Crystal record: MgHgZnTe3 (Cm)

MgHgZnTe3 was built from MgHgZnTe3 (P3m1; itself made from ZnTe by substitution) by rearranging the Mg and Hg atoms into a pattern of space group Cm.

How was it computed?
The geometry is from PBEsol (our DFT code, 420 eV cutoff) under symmetry constraints. Single-point runs followed with the hybrid HSE03 (VASP).

Computing times, on virtual CPUs of a shared Intel Xeon (Granite Rapids) server
Method | k-points | One run
PBEsol (our DFT code) | 3×3×2 | 2.7 min on 4 CPUs
r2SCAN+SOC (our DFT code) | 3×3×2 | 11 min on 8 CPUs
HSE03 (VASP) | 2×2×1 | not given
One run is the wall time to compute the 24-atom cell from scratch, at fixed geometry with those k-points, plus any analysis of its bands, orbitals and charges, which differs between methods.

Spin-orbit coupling is left out of the properties listed below, though the crystal holds Hg and Te.

Where are the atoms?
The crystal is monoclinic, Cm (No. 8), with a = 15.478 Å, b = 8.937 Å, c = 11.047 Å, β = 90.1°. Its sites are Mg 2a (0.3326, 0, 0.1578), 4b (0.2491, 0.249, 0.5045), 2a (0.0009, 0, 0.5056); Hg 2a (0.8335, 0, 0.1580), 4b (0.0838, 0.250, 0.1572), 2a (0.4991, 0, 0.5048); Zn 4b (0.4166, 0.250, 0.8343), 2a (0.1673, 0, 0.8340), 2a (2/3, 0, 0.8342); Te 4b (0.2512, 0.247, 0.2532), 2a (0.0006, 0, 0.2540), 2a (0.4983, 0, 0.2510), 4b (0.4152, 0.254, 0.5962), 2a (0.1669, 0, 0.5955), 2a (0.6681, 0, 0.5960), 2a (0.3337, 0, 0.9057), 2a (0.8334, 0, 0.9048), 4b (0.0835, 0.250, 0.9039).

What is known of its stability?
At 0 K, the machine-learned potential SevenNet-0 finds no imaginary vibration at the zone centre.

What does the calculation predict?
Property | PBEsol | HSE03
Band gap (eV) | 0.62 | 1.28
Formation energy (eV/atom) | −0.432 | n/a
Volume per atom (Å³) | 31.83 | n/a

In PBEsol the gap is direct in this ordered cell; the valence edge is mainly Te p; the conduction edge is mainly Te s, Hg s and Zn s.